Relaxed structures: SiCl2

In SiCl2, one Si atom in 8 was replaced by P, As or Bi. All runs used one cell of 24 atoms, in which the atoms and the lattice relaxed.

SiCl2 (Pnma), relaxed in HSE06+D3(BJ) (our DFT code):
{"group": "Pnma", "cell": {"a": 6.528, "b": 3.947, "c": 12.683}, "sites": [["Cl", "4c", 0.1706, 0.75, 0.5939], ["Cl", "4c", 0.2034, 0.25, 0.8367], ["Si", "4c", 0.0944, 0.25, 0.9877]]}

SiCl2 (Pnma), relaxed in LDA (CP2K):
{"group": "Pnma", "cell": {"a": 6.246, "b": 3.905, "c": 12.259}, "sites": [["Cl", "4c", 0.1563, 0.75, 0.5966], ["Cl", "4c", 0.2067, 0.25, 0.8299], ["Si", "4c", 0.0974, 0.25, 0.987]]}

P substituting for Si in SiCl2 (Pnma), 1 in 8, spin-polarized, relaxed in r2SCAN+D3(BJ) (our DFT code):
24
Lattice="4.0774 -6.3547 -0.041 4.0774 6.3547 0.041 4.0774 0.077 12.6673" pbc="T T T"
P 4.077 -5.023 0.041
Si 4.077 0.839 0.196
Cl 6.232 -2.706 1.178
Cl 6 3.649 1.219
Cl 8.155 0.595 1.965
Cl 4.077 0.164 2.12
Cl 4.077 -2.818 4.23
Cl 4.077 3.529 4.283
Cl 2.023 0.578 5.141
Cl 6.132 0.578 5.141
Si 4.077 -2.135 6.168
Si 8.155 -2.145 6.181
Si 6.119 -0.977 6.482
Si 6.114 5.377 6.523
Cl 8.155 -3.701 7.518
Cl 8.155 2.657 7.539
Cl 6.116 -0.288 8.419
Cl 10.194 -0.288 8.419
Cl 6.006 -3.467 10.58
Cl 6.226 2.888 10.621
Cl 8.155 -0.603 11.5
Cl 4.077 -0.153 11.465
Si 6.241 2.187 12.54
Si 10.069 2.187 12.54

P substituting for Si in SiCl2 (Pnma), 1 in 8, spin-polarized, relaxed in rVV10 (our DFT code):
24
Lattice="4.1454 -6.2542 -0.0311 4.1454 6.2542 0.0311 4.1454 0.0572 12.4803" pbc="T T T"
P 4.145 -4.943 0.047
Si 4.145 0.802 0.196
Cl 6.357 -2.607 1.193
Cl 6.079 3.647 1.224
Cl 8.291 0.544 1.981
Cl 4.145 0.126 2.141
Cl 4.145 -2.805 4.117
Cl 4.145 3.447 4.165
Cl 6.2 -5.644 5.002
Cl 6.236 0.611 5.033
Si 4.145 -2.11 6.078
Si 8.291 -2.118 6.098
Si 6.22 -0.967 6.388
Si 6.216 5.287 6.42
Cl 8.291 -3.695 7.45
Cl 8.291 2.557 7.449
Cl 6.214 -0.269 8.35
Cl 10.368 -0.269 8.35
Cl 6.087 -3.397 10.379
Cl 6.349 2.858 10.41
Cl 8.291 -0.68 11.302
Cl 4.145 -0.223 11.264
Si 6.354 2.141 12.349
Si 10.227 2.141 12.349

As substituting for Si in SiCl2 (Pnma), 1 in 8, spin-polarized, relaxed in r2SCAN+D3(BJ) (our DFT code):
24
Lattice="4.1593 -6.3261 -0.0262 4.1593 6.3261 0.0262 4.1593 0.049 12.6802" pbc="T T T"
As 4.159 -4.9 0.036
Si 4.159 0.787 0.206
Cl 6.471 -2.648 1.177
Cl 6.007 3.678 1.203
Cl 8.319 0.559 2.036
Cl 4.159 0.129 2.126
Cl 4.159 -2.821 4.238
Cl 4.159 3.471 4.302
Cl 2.064 0.546 5.149
Cl 6.255 0.546 5.149
Si 4.159 -2.136 6.18
Si 8.319 -2.148 6.209
Si 6.241 -1.014 6.488
Si 6.237 5.313 6.515
Cl 8.319 2.613 7.524
Cl 8.319 -3.697 7.56
Cl 6.235 -0.316 8.425
Cl 10.403 -0.316 8.425
Cl 6.017 -3.441 10.594
Cl 6.461 2.885 10.62
Cl 4.159 -0.218 11.407
Cl 8.319 -0.667 11.515
Si 6.48 2.191 12.538
Si 10.157 2.191 12.538

As substituting for Si in SiCl2 (Pnma), 1 in 8, spin-polarized, relaxed in rVV10 (our DFT code):
24
Lattice="4.2343 -6.2232 -0.0053 4.2343 6.2232 0.0053 4.2343 0.007 12.4861" pbc="T T T"
As 4.234 -4.842 0.058
Si 4.234 0.757 0.202
Cl 6.607 -2.54 1.196
Cl 6.096 3.683 1.201
Cl 4.234 0.096 2.142
Cl 8.469 0.497 2.074
Cl 4.234 -2.808 4.123
Cl 4.234 3.367 4.179
Cl 2.099 0.569 5.038
Cl 6.369 0.569 5.038
Si 4.234 -2.115 6.09
Si 8.469 -2.13 6.128
Si 6.355 -1.012 6.393
Si 6.348 5.211 6.398
Cl 8.469 2.501 7.417
Cl 8.469 -3.698 7.499
Cl 6.348 -0.302 8.353
Cl 10.589 -0.302 8.353
Cl 6.11 -3.394 10.387
Cl 6.593 2.829 10.393
Cl 4.234 -0.343 11.196
Cl 8.469 -0.765 11.31
Si 6.605 2.128 12.334
Si 10.333 2.128 12.334

As substituting for Si in SiCl2 (Pnma), 1 in 8, spin-polarized, relaxed in LDA (CP2K):
24
Lattice="4.1131 -6.0057 -0.0201 4.1131 6.0057 0.0201 4.1131 0.0362 12.2127" pbc="T T T"
As 4.113 -4.619 0.034
Si 4.113 0.7 0.213
Cl 6.441 -2.406 1.165
Cl 5.898 3.599 1.185
Cl 8.226 0.531 2.043
Cl 4.113 0.077 2.135
Cl 4.113 -2.711 4.012
Cl 4.113 3.26 4.061
Cl 6.149 -5.406 4.905
Cl 6.19 0.6 4.925
Si 8.226 -2.071 5.982
Si 4.113 -2.049 5.958
Si 6.175 -0.961 6.256
Si 6.164 5.045 6.276
Cl 4.113 2.381 7.34
Cl 8.226 2.373 7.279
Cl 6.175 -0.289 8.2
Cl 10.277 -0.289 8.2
Cl 5.918 -3.245 10.124
Cl 6.421 2.76 10.144
Cl 4.113 -0.279 10.929
Cl 8.226 -0.759 11.055
Si 6.422 2.097 12.066
Si 10.03 2.097 12.066

Bi substituting for Si in SiCl2 (Pnma), 1 in 8, spin-polarized, relaxed in r2SCAN+D3(BJ) (our DFT code):
24
Lattice="3.8562 -6.6085 -0.182 3.8562 6.6085 0.182 3.8562 0.3567 13.5604" pbc="T T T"
Si 3.856 0.78 0.095
Bi 7.712 0.058 0.537
Cl 5.768 -3.031 0.949
Cl 5.801 3.578 1.131
Cl 3.856 0.01 1.997
Cl 7.712 1.147 2.915
Cl 3.856 -2.602 4.713
Cl 3.856 4.054 4.798
Cl 5.857 -5.646 5.471
Cl 5.712 0.962 5.653
Si 7.712 -1.883 6.539
Si 3.856 -1.911 6.628
Si 5.782 -0.593 6.954
Si 5.786 6.015 7.136
Cl 7.712 -3.417 7.89
Cl 7.712 3.178 8.169
Cl 5.839 0.018 8.889
Cl 9.586 0.018 8.889
Cl 5.9 -3.569 11.287
Cl 5.669 3.04 11.47
Cl 3.856 -0.286 11.581
Cl 7.712 -0.351 12.259
Si 5.687 2.356 13.386
Si 9.738 2.356 13.386

Bi substituting for Si in SiCl2 (Pnma), 1 in 8, spin-polarized, relaxed in rVV10 (our DFT code):
24
Lattice="3.9262 -6.4954 -0.1929 3.9262 6.4954 0.1929 3.9262 0.3807 13.2792" pbc="T T T"
Si 3.926 0.779 0.096
Bi 7.852 -0.046 0.532
Cl 5.848 -2.952 0.995
Cl 5.93 3.543 1.188
Cl 3.926 0.008 2.026
Cl 7.852 1.037 2.939
Cl 3.926 -2.561 4.564
Cl 3.926 3.983 4.603
Cl 6.027 -5.449 5.314
Cl 5.751 1.046 5.507
Si 7.852 -1.808 6.352
Si 3.926 -1.854 6.503
Si 5.886 -0.546 6.795
Si 5.892 5.949 6.988
Cl 7.852 -3.353 7.734
Cl 7.852 3.099 8.068
Cl 5.998 0.067 8.754
Cl 9.707 0.067 8.754
Cl 6.033 -3.437 10.989
Cl 5.745 3.059 11.182
Cl 3.926 -0.389 11.276
Cl 7.852 -0.354 11.966
Si 5.782 2.34 13.113
Si 9.923 2.34 13.113

Bi substituting for Si in SiCl2 (Pnma), 1 in 8, spin-polarized, relaxed in LDA (CP2K):
24
Lattice="3.7969 -6.3238 -0.245 3.7969 6.3238 0.245 3.7969 0.4857 13.0101" pbc="T T T"
Si 3.797 0.779 0.087
Bi 7.594 0.013 0.548
Cl 5.632 -2.821 0.929
Cl 5.758 3.502 1.174
Cl 3.797 -0.002 1.982
Cl 7.594 1.131 2.89
Cl 3.797 -2.489 4.437
Cl 3.797 3.903 4.543
Cl 5.815 -5.261 5.149
Cl 5.575 1.063 5.394
Si 7.594 -1.765 6.223
Si 3.797 -1.812 6.353
Si 5.691 -0.501 6.67
Si 5.699 5.823 6.915
Cl 7.594 -3.298 7.57
Cl 7.594 2.988 7.944
Cl 5.776 0.069 8.612
Cl 9.411 0.069 8.612
Cl 5.846 -3.19 10.7
Cl 5.545 3.134 10.945
Cl 3.797 -0.159 11.051
Cl 7.594 -0.209 11.689
Si 5.571 2.432 12.851
Si 9.617 2.432 12.851
